Relaxed structures: InGaAsSb

In InGaAsSb, every As atom was replaced by N or P. Each began in the structure of InGaAsSb, and the atoms and the lattice relaxed within its symmetry.

InGaAsSb (Pmmm), unstable to distortion according to a learned potential, relaxed in PBEsol (VASP):
{"group": "Pmmm", "cell": {"a": 4.28, "b": 4.456, "c": 4.714}, "sites": [["As", "1d", 0.5, 0, 0.5], ["Ga", "1a", 0, 0, 0], ["In", "1g", 0, 0.5, 0.5], ["Sb", "1f", 0.5, 0.5, 0]]}

InGaPSb (Pmmm), unstable to distortion according to a learned potential, relaxed in PBEsol (VASP):
{"group": "Pmmm", "cell": {"a": 3.596, "b": 4.658, "c": 5.002}, "sites": [["Ga", "1a", 0, 0, 0], ["In", "1f", 0.5, 0.5, 0], ["P", "1g", 0, 0.5, 0.5], ["Sb", "1d", 0.5, 0, 0.5]]}

InGaPSb (Pmmm), held on the lattice of InGaAsSb, relaxed in PBEsol (VASP):
{"group": "Pmmm", "cell": {"a": 4.284, "b": 4.457, "c": 4.71}, "sites": [["Ga", "1a", 0, 0, 0], ["In", "1g", 0, 0.5, 0.5], ["P", "1d", 0.5, 0, 0.5], ["Sb", "1f", 0.5, 0.5, 0]]}
